Relaxed structures: Cr8Co

One point defect at a time was put into Cr8Co: Cr vacancy (next to 2 Co and 6 Cr); C interstitial; N interstitial. The perfect cell has 27 atoms. Its lattice was held, and the atoms relaxed.

A neutral Cr vacancy (next to 2 Co and 6 Cr) in Cr8Co (I4/mmm), 27-atom cell, spin-polarized, relaxed in PBEsol:
{"group": "Fmm2", "cell": {"a": 8.458, "b": 11.908, "c": 11.908}, "sites": [["Co", "4a", 0, 0, 0.3332], ["Co", "8d", 0.1646, 0, 0.8333], ["Cr", "4a", 0, 0, 0.0017], ["Cr", "8c", 0, 0.1645, 0.4999], ["Cr", "8c", 0, 0.1663, 0.167], ["Cr", "8c", 0, 0.1672, 0.8319], ["Cr", "8d", 0.1667, 0, 0.5022], ["Cr", "8d", 0.1697, 0, 0.165], ["Cr", "16e", 0.1656, 0.164, 0.6681], ["Cr", "16e", 0.1669, 0.1658, 0.9995], ["Cr", "16e", 0.1676, 0.1687, 0.3328]]}

A neutral Cr vacancy (next to 2 Co and 6 Cr) in Cr8Co (I4/mmm), 27-atom cell, spin-polarized, relaxed in r2SCAN (doubtful):
{"group": "Fmm2", "cell": {"a": 8.513, "b": 12.008, "c": 12.008}, "sites": [["Co", "4a", 0, 0, 0.3333], ["Co", "8d", 0.168, 0, 0.8324], ["Cr", "4a", 0, 0, 0.0002], ["Cr", "8c", 0, 0.1651, 0.8319], ["Cr", "8c", 0, 0.1663, 0.1666], ["Cr", "8c", 0, 0.167, 0.4994], ["Cr", "8d", 0.166, 0, 0.5036], ["Cr", "8d", 0.1688, 0, 0.1668], ["Cr", "16e", 0.1664, 0.1656, 0.6676], ["Cr", "16e", 0.1667, 0.1672, 0.3331], ["Cr", "16e", 0.1673, 0.1662, 0.9993]]}

A neutral C interstitial in Cr8Co (I4/mmm), 27-atom cell, spin-polarized, relaxed in PBEsol:
{"group": "I4/mmm", "cell": {"a": 8.42, "c": 8.458}, "sites": [["C", "2a", 0, 0, 0], ["Co", "2b", 0, 0, 0.5], ["Co", "4e", 0, 0, 0.2116], ["Cr", "8h", 0.1616, 0.1616, 0], ["Cr", "8j", 0, 0.3337, 0.5], ["Cr", "16m", 0.1719, 0.1719, 0.3357], ["Cr", "16n", 0, 0.3324, 0.1698]]}

A neutral C interstitial in Cr8Co (I4/mmm), 27-atom cell, spin-polarized, relaxed in r2SCAN (doubtful):
{"group": "I4/mmm", "cell": {"a": 8.491, "c": 8.513}, "sites": [["C", "2a", 0, 0, 0], ["Co", "2b", 0, 0, 0.5], ["Co", "4e", 0, 0, 0.209], ["Cr", "8h", 0.1617, 0.1617, 0], ["Cr", "8j", 0, 0.3337, 0.5], ["Cr", "16m", 0.1709, 0.1709, 0.3364], ["Cr", "16n", 0, 0.3327, 0.1697]]}

A neutral N interstitial in Cr8Co (I4/mmm), 27-atom cell, spin-polarized, relaxed in PBEsol:
{"group": "I4/mmm", "cell": {"a": 8.42, "c": 8.458}, "sites": [["Co", "2a", 0, 0, 0], ["Co", "4e", 0, 0, 0.2886], ["Cr", "8h", 0.1596, 0.1596, 0.5], ["Cr", "8i", 0, 0.3339, 0], ["Cr", "16m", 0.1722, 0.1722, 0.1638], ["Cr", "16n", 0, 0.3328, 0.3298], ["N", "2b", 0, 0, 0.5]]}

A neutral N interstitial in Cr8Co (I4/mmm), 27-atom cell, spin-polarized, relaxed in r2SCAN (doubtful):
{"group": "I4/mmm", "cell": {"a": 8.491, "c": 8.513}, "sites": [["Co", "2a", 0, 0, 0], ["Co", "4e", 0, 0, 0.2907], ["Cr", "8h", 0.1598, 0.1598, 0.5], ["Cr", "8i", 0, 0.334, 0], ["Cr", "16m", 0.1714, 0.1714, 0.1632], ["Cr", "16n", 0, 0.3333, 0.33], ["N", "2b", 0, 0, 0.5]]}
